Relaxed structures: Pt5Au

In Pt5Au, one Pt atom in 20 (site 3 of 3) was replaced by Al, Ni or Ga. All runs used one cell of 24 atoms, in which the atoms and the lattice relaxed.

Pt5Au (P4/mmm), relaxed in PBEsol:
{"group": "P4/mmm", "cell": {"a": 2.792, "c": 11.813}, "sites": [["Au", "1d", 0.5, 0.5, 0.5], ["Pt", "1a", 0, 0, 0], ["Pt", "2g", 0, 0, 0.3263], ["Pt", "2h", 0.5, 0.5, 0.1631]]}

Pt5Au (P4/mmm), relaxed in r2SCAN+rVV10:
{"group": "P4/mmm", "cell": {"a": 2.795, "c": 11.869}, "sites": [["Au", "1d", 0.5, 0.5, 0.5], ["Pt", "1a", 0, 0, 0], ["Pt", "2g", 0, 0, 0.3259], ["Pt", "2h", 0.5, 0.5, 0.1628]]}

Al substituting for Pt (site 3 of 3) in Pt5Au (P4/mmm), 1 in 20, relaxed in r2SCAN:
{"group": "I4mm", "cell": {"a": 5.605, "c": 23.786}, "sites": [["Al", "2a", 0, 0, 0.333], ["Au", "2a", 0, 0, 0.0001], ["Au", "2a", 0, 0, 0.4993], ["Au", "4b", 0, 0.5, 0.4987], ["Pt", "2a", 0, 0, 0.1686], ["Pt", "2a", 0, 0, 0.6677], ["Pt", "2a", 0, 0, 0.8314], ["Pt", "4b", 0, 0.5, 0.1701], ["Pt", "4b", 0, 0.5, 0.3314], ["Pt", "8c", 0.2468, 0.2468, 0.252], ["Pt", "8c", 0.2474, 0.2474, 0.411], ["Pt", "8c", 0.2499, 0.2499, 0.5869]]}

Al substituting for Pt (site 3 of 3) in Pt5Au (P4/mmm), 1 in 20, relaxed in PBEsol:
{"group": "I4mm", "cell": {"a": 5.58, "c": 23.566}, "sites": [["Al", "2a", 0, 0, 0.3332], ["Au", "2a", 0, 0, 0.0001], ["Au", "2a", 0, 0, 0.4993], ["Au", "4b", 0, 0.5, 0.499], ["Pt", "2a", 0, 0, 0.1685], ["Pt", "2a", 0, 0, 0.6676], ["Pt", "2a", 0, 0, 0.8315], ["Pt", "4b", 0, 0.5, 0.1695], ["Pt", "4b", 0, 0.5, 0.3316], ["Pt", "8c", 0.2471, 0.2471, 0.2516], ["Pt", "8c", 0.2479, 0.2479, 0.4116], ["Pt", "8c", 0.2498, 0.2498, 0.5866]]}

Al substituting for Pt (site 3 of 3) in Pt5Au (P4/mmm), 1 in 20, relaxed in r2SCAN+rVV10:
{"group": "I4mm", "cell": {"a": 5.584, "c": 23.67}, "sites": [["Al", "2a", 0, 0, 0.3331], ["Au", "2a", 0, 0, 0.4993], ["Au", "2a", 0, 0, 0], ["Au", "4b", 0, 0.5, 0.4988], ["Pt", "2a", 0, 0, 0.1685], ["Pt", "2a", 0, 0, 0.6677], ["Pt", "2a", 0, 0, 0.8315], ["Pt", "4b", 0, 0.5, 0.1699], ["Pt", "4b", 0, 0.5, 0.3315], ["Pt", "8c", 0.2469, 0.2469, 0.2519], ["Pt", "8c", 0.2475, 0.2475, 0.4113], ["Pt", "8c", 0.2499, 0.2499, 0.5867]]}

Al substituting for Pt (site 3 of 3) in Pt5Au (P4/mmm), 1 in 20, relaxed in HSE06:
{"group": "I4mm", "cell": {"a": 5.577, "c": 23.862}, "sites": [["Al", "2a", 0, 0, 0.3326], ["Au", "2a", 0, 0, 0.4989], ["Au", "2a", 0, 0, 0.9997], ["Au", "4b", 0, 0.5, 0.4983], ["Pt", "2a", 0, 0, 0.1688], ["Pt", "2a", 0, 0, 0.668], ["Pt", "2a", 0, 0, 0.8315], ["Pt", "4b", 0, 0.5, 0.171], ["Pt", "4b", 0, 0.5, 0.3312], ["Pt", "8c", 0.2471, 0.2471, 0.2526], ["Pt", "8c", 0.2477, 0.2477, 0.4103], ["Pt", "8c", 0.25, 0.25, 0.5869]]}

Ni substituting for Pt (site 3 of 3) in Pt5Au (P4/mmm), 1 in 20, spin-polarized, relaxed in r2SCAN:
{"group": "I4mm", "cell": {"a": 5.593, "c": 23.795}, "sites": [["Au", "2a", 0, 0, 0.4993], ["Au", "2a", 0, 0, 0.9993], ["Au", "4b", 0, 0.5, 0.4988], ["Ni", "2a", 0, 0, 0.3313], ["Pt", "2a", 0, 0, 0.1693], ["Pt", "2a", 0, 0, 0.6688], ["Pt", "2a", 0, 0, 0.8316], ["Pt", "4b", 0, 0.5, 0.17], ["Pt", "4b", 0, 0.5, 0.3314], ["Pt", "8c", 0.2469, 0.2469, 0.4108], ["Pt", "8c", 0.2472, 0.2472, 0.2521], ["Pt", "8c", 0.2499, 0.2499, 0.0871]]}

Ni substituting for Pt (site 3 of 3) in Pt5Au (P4/mmm), 1 in 20, spin-polarized, relaxed in PBEsol:
{"group": "I4mm", "cell": {"a": 5.566, "c": 23.541}, "sites": [["Au", "2a", 0, 0, 0.4994], ["Au", "2a", 0, 0, 0.9992], ["Au", "4b", 0, 0.5, 0.4989], ["Ni", "2a", 0, 0, 0.3315], ["Pt", "2a", 0, 0, 0.169], ["Pt", "2a", 0, 0, 0.6687], ["Pt", "2a", 0, 0, 0.8318], ["Pt", "4b", 0, 0.5, 0.1697], ["Pt", "4b", 0, 0.5, 0.3316], ["Pt", "8c", 0.247, 0.247, 0.4113], ["Pt", "8c", 0.2474, 0.2474, 0.2518], ["Pt", "8c", 0.25, 0.25, 0.0868]]}

Ni substituting for Pt (site 3 of 3) in Pt5Au (P4/mmm), 1 in 20, spin-polarized, relaxed in r2SCAN+rVV10:
{"group": "I4mm", "cell": {"a": 5.572, "c": 23.668}, "sites": [["Au", "2a", 0, 0, 0.4993], ["Au", "2a", 0, 0, 0.9992], ["Au", "4b", 0, 0.5, 0.4988], ["Ni", "2a", 0, 0, 0.3314], ["Pt", "2a", 0, 0, 0.1691], ["Pt", "2a", 0, 0, 0.6687], ["Pt", "2a", 0, 0, 0.8317], ["Pt", "4b", 0, 0.5, 0.1699], ["Pt", "4b", 0, 0.5, 0.3315], ["Pt", "8c", 0.247, 0.247, 0.411], ["Pt", "8c", 0.2472, 0.2472, 0.2521], ["Pt", "8c", 0.2499, 0.2499, 0.0869]]}

Ni substituting for Pt (site 3 of 3) in Pt5Au (P4/mmm), 1 in 20, spin-polarized, relaxed in HSE06 (doubtful):
{"group": "I4mm", "cell": {"a": 5.603, "c": 23.688}, "sites": [["Au", "2a", 0, 0, 0.0004], ["Au", "2a", 0, 0, 0.4993], ["Au", "4b", 0, 0.5, 0.4988], ["Ni", "2a", 0, 0, 0.3327], ["Pt", "2a", 0, 0, 0.1686], ["Pt", "2a", 0, 0, 0.6673], ["Pt", "2a", 0, 0, 0.8318], ["Pt", "4b", 0, 0.5, 0.1694], ["Pt", "4b", 0, 0.5, 0.3319], ["Pt", "8c", 0.2469, 0.2469, 0.2514], ["Pt", "8c", 0.2478, 0.2478, 0.4114], ["Pt", "8c", 0.2497, 0.2497, 0.5871]]}

Ga substituting for Pt (site 3 of 3) in Pt5Au (P4/mmm), 1 in 20, relaxed in r2SCAN:
{"group": "I4mm", "cell": {"a": 5.613, "c": 23.76}, "sites": [["Au", "2a", 0, 0, 0.0001], ["Au", "2a", 0, 0, 0.4993], ["Au", "4b", 0, 0.5, 0.499], ["Ga", "2a", 0, 0, 0.3332], ["Pt", "2a", 0, 0, 0.1686], ["Pt", "2a", 0, 0, 0.6677], ["Pt", "2a", 0, 0, 0.8313], ["Pt", "4b", 0, 0.5, 0.1698], ["Pt", "4b", 0, 0.5, 0.3314], ["Pt", "8c", 0.2474, 0.2474, 0.2515], ["Pt", "8c", 0.2483, 0.2483, 0.4114], ["Pt", "8c", 0.2499, 0.2499, 0.5869]]}

Ga substituting for Pt (site 3 of 3) in Pt5Au (P4/mmm), 1 in 20, relaxed in PBEsol:
{"group": "I4mm", "cell": {"a": 5.587, "c": 23.539}, "sites": [["Au", "2a", 0, 0, 0.0001], ["Au", "2a", 0, 0, 0.4993], ["Au", "4b", 0, 0.5, 0.4992], ["Ga", "2a", 0, 0, 0.3333], ["Pt", "2a", 0, 0, 0.1684], ["Pt", "2a", 0, 0, 0.6676], ["Pt", "2a", 0, 0, 0.8314], ["Pt", "4b", 0, 0.5, 0.1693], ["Pt", "4b", 0, 0.5, 0.3316], ["Pt", "8c", 0.2477, 0.2477, 0.2513], ["Pt", "8c", 0.2487, 0.2487, 0.412], ["Pt", "8c", 0.2498, 0.2498, 0.5866]]}

Ga substituting for Pt (site 3 of 3) in Pt5Au (P4/mmm), 1 in 20, relaxed in r2SCAN+rVV10:
{"group": "I4mm", "cell": {"a": 5.592, "c": 23.644}, "sites": [["Au", "2a", 0, 0, 0], ["Au", "2a", 0, 0, 0.4994], ["Au", "4b", 0, 0.5, 0.499], ["Ga", "2a", 0, 0, 0.3332], ["Pt", "2a", 0, 0, 0.1685], ["Pt", "2a", 0, 0, 0.6677], ["Pt", "2a", 0, 0, 0.8314], ["Pt", "4b", 0, 0.5, 0.1696], ["Pt", "4b", 0, 0.5, 0.3315], ["Pt", "8c", 0.2475, 0.2475, 0.2515], ["Pt", "8c", 0.2484, 0.2484, 0.4117], ["Pt", "8c", 0.2499, 0.2499, 0.5868]]}

Ga substituting for Pt (site 3 of 3) in Pt5Au (P4/mmm), 1 in 20, relaxed in HSE06:
{"group": "I4mm", "cell": {"a": 5.585, "c": 23.844}, "sites": [["Au", "2a", 0, 0, 0.499], ["Au", "2a", 0, 0, 0.9998], ["Au", "4b", 0, 0.5, 0.4986], ["Ga", "2a", 0, 0, 0.3329], ["Pt", "2a", 0, 0, 0.1687], ["Pt", "2a", 0, 0, 0.6679], ["Pt", "2a", 0, 0, 0.8313], ["Pt", "4b", 0, 0.5, 0.1708], ["Pt", "4b", 0, 0.5, 0.3311], ["Pt", "8c", 0.2478, 0.2478, 0.2521], ["Pt", "8c", 0.2487, 0.2487, 0.4108], ["Pt", "8c", 0.25, 0.25, 0.0869]]}
